CuInSn (Cm)

The starting structure is that of In (I4/mmm), with 1/3 of the In replaced by Sn and 1/3 of the In replaced by Cu in one ordered arrangement.

The geometry is from PBEsol (VASP, 500 eV cutoff) under symmetry constraints.

Computing times, on virtual CPUs of a shared server
Method | k-points | One run
PBEsol (VASP) | 12×12×6 | 4.3 min on 1 CPU
One run is the wall time to compute the 3-atom cell from scratch, at fixed geometry with those k-points, plus any analysis of its bands, orbitals and charges, which differs between methods.

A machine-learned potential finds that this structure, once disturbed, distorts and gains at least 55 meV per atom. The density of states is a broadened average over interpolated bands, and can be 20% or more from the value at the Fermi level itself. The Fermi velocity is from interpolated bands, which at times puts it 10 to 20% too low.

Property | PBEsol
Formation energy (eV/atom) | 0.080
Volume per atom (Å³) | 20.73
Density of states at E_F (states/eV per atom) | 0.34
Mean Fermi velocity (10⁵ m/s) | 11.0

It has no band gap in PBEsol.

The machine-learned potential SevenNet-l3i5 relaxes the crystal into a higher symmetry, or very nearly so. In PBEsol it is unstable against its elements.

The crystal is monoclinic (Cm). Its primitive cell in JSON:
{"lattice_angstrom": [[3.0711, -1.6671, 0.1113], [3.0711, 1.6671, 0.1113], [-0.0558, 0.0, 6.0716]], "species": ["Cu", "In", "Sn"], "fractional": [[0.6674, 0.6674, 0.3317], [0.3325, 0.3325, 0.6288], [0.0001, 0.0001, 0.0394]]}